Mn2CAs2O2 (C2/m)

Mn2CAs2O2 was built from Mn2CN2O2 (P3m1) by replacing N by As.

Method
rev-vdW-DF2: plane-wave DFT (VASP), gave the structure
r2SCAN+rVV10: meta-GGA DFT (VASP), at the rev-vdW-DF2 geometry
mTASK: meta-GGA DFT (VASP), at the rev-vdW-DF2 geometry

Computing times, on virtual CPUs of a shared Intel Xeon server
Method | k-points | One run
rev-vdW-DF2 (VASP) | 10×6×4 | not given
r2SCAN+rVV10 (VASP) | 10×6×4 | not given
mTASK (VASP) | 10×6×4 | not given
HSE06 (VASP) | 6×3×2 | not given
PBEsol+DMFT (w2dynamics) | 12×12×4 | 7 min on 8 CPUs
One run is the wall time to compute the 14-atom cell from scratch, at fixed geometry with those k-points, plus any analysis of its bands, orbitals and charges, which differs between methods. DMFT's k-points and times are for primitive cells, which can have fewer atoms, and one run covers its bands and all the iterations of its loop.

An atom moved by 1.4 Å as the cell relaxed, so its bonds may not be those that it was built with. A machine-learned potential finds that this structure, once disturbed, distorts and gains at least 18 meV per atom. The formation energy's elemental references include diamond-cubic C and antiferromagnetic fcc Mn. mTASK is a more strongly nonlocal form of the meta-GGA TASK, made for the gaps of low-dimensional materials. The density of states is a broadened average over interpolated bands, and can be 20% or more from the value at the Fermi level itself. Bulk Mn2CAs2O2 was computed with one antiparallel order, which can lower its symmetry. At its relaxed geometry under rev-vdW-DF2, the parallel order ends about 245 meV per magnetic atom higher, and no other order was tried.

Structure
{"space_group": "C2/m (No. 12)", "abc_angstrom": [5.83, 3.474, 11.213], "angles": [90, 90.54, 90], "sites": [["C", "2c", 0, 0, 0.5], ["As", "4i", 0.0089, 0, 0.6557], ["O", "4i", 0.6634, 0, 0.0962], ["Mn", "4i", 0.327, 0, 0.1019]]}

Properties
Property | Method and value
Formation energy (eV/atom) | rev-vdW-DF2 gives −0.284
Volume per atom (Å³) | rev-vdW-DF2 gives 16.22
Density of states within 0.4 eV of E_F (states/eV per atom) | rev-vdW-DF2 gives 0.27, r2SCAN+rVV10 gives 0.23, mTASK gives 0.21

It has no band gap in rev-vdW-DF2, and the states at the Fermi level are mainly Mn d and As p. Dynamical mean-field theory (PBEsol+DMFT in w2dynamics; U = 6.8 eV and J = 0.76 eV on Mn d; a static U of 2 eV on As p and 8 eV on O p) describes the paramagnet at 600 K. Such results depend on U and J, and some true Mott insulators stay metals. The paramagnet is a metal whose carriers scatter off the localised d electrons of Mn, so no mass enhancement is given. It has unscreened d moments of up to 4.8 μB.